Relaxed structures: MoS2

A uniaxial stress strained MoS2 along [0001]. Positive strain is tensile. The atoms and the rest of the lattice relaxed, so that the only stress is the imposed one.

MoS2 (R3m), -1% uniaxial strain along [0001], relaxed in PBE+D3(BJ) (VASP):
{"group": "R3m", "cell": {"a": 3.154, "c": 17.781}, "sites": [["Mo", "3a", 0, 0, 0.0003], ["S", "3a", 0, 0, 0.5791], ["S", "3a", 0, 0, 0.7546]]}

MoS2 (R3m), +1% uniaxial strain along [0001], relaxed in PBE+D3(BJ) (VASP):
{"group": "R3m", "cell": {"a": 3.15, "c": 18.14}, "sites": [["Mo", "3a", 0, 0, 0.9998], ["S", "3a", 0, 0, 0.2469], ["S", "3a", 0, 0, 0.4194]]}

MoS2 (R3m), +2% uniaxial strain along [0001], relaxed in PBE+D3(BJ) (VASP):
{"group": "R3m", "cell": {"a": 3.149, "c": 18.32}, "sites": [["Mo", "3a", 0, 0, 0.9998], ["S", "3a", 0, 0, 0.2476], ["S", "3a", 0, 0, 0.4186]]}

MoS2 (R3m), +2% uniaxial strain along [0001], other dimensions held, relaxed in PBE+D3(BJ) (VASP):
{"group": "R3m", "cell": {"a": 3.152, "c": 18.32}, "sites": [["Mo", "3a", 0, 0, 0.9998], ["S", "3a", 0, 0, 0.2477], ["S", "3a", 0, 0, 0.4186]]}
